Relaxed structures: SnAs

One point defect at a time was put into SnAs: Sn vacancy; As-on-Sn antisite; Sn-on-As antisite. The perfect cell has 32 atoms. Its lattice was held, and the atoms relaxed.

A neutral Sn vacancy in SnAs (Fm-3m), 32-atom cell, relaxed in PBEsol (Quantum ESPRESSO):
{"group": "Im-3m", "cell": {"a": 11.429}, "sites": [["As", "8c", 0.25, 0.25, 0.25], ["As", "12d", 0, 0.25, 0.5], ["As", "12e", 0, 0, 0.2547], ["Sn", "6b", 0, 0, 0.5], ["Sn", "24h", 0, 0.2491, 0.2491]]}

A neutral As-on-Sn antisite in SnAs (Fm-3m), 32-atom cell, relaxed in PBEsol (Quantum ESPRESSO):
{"group": "Im-3m", "cell": {"a": 11.429}, "sites": [["As", "2a", 0, 0, 0], ["As", "8c", 0.25, 0.25, 0.25], ["As", "12d", 0, 0.25, 0.5], ["As", "12e", 0, 0, 0.243], ["Sn", "6b", 0, 0, 0.5], ["Sn", "24h", 0, 0.2493, 0.2493]]}

A neutral Sn-on-As antisite in SnAs (Fm-3m), 32-atom cell, relaxed in PBEsol (Quantum ESPRESSO):
{"group": "Im-3m", "cell": {"a": 11.429}, "sites": [["As", "6b", 0, 0, 0.5], ["As", "24h", 0, 0.2514, 0.2514], ["Sn", "2a", 0, 0, 0], ["Sn", "8c", 0.25, 0.25, 0.25], ["Sn", "12d", 0, 0.25, 0.5], ["Sn", "12e", 0, 0, 0.2569]]}
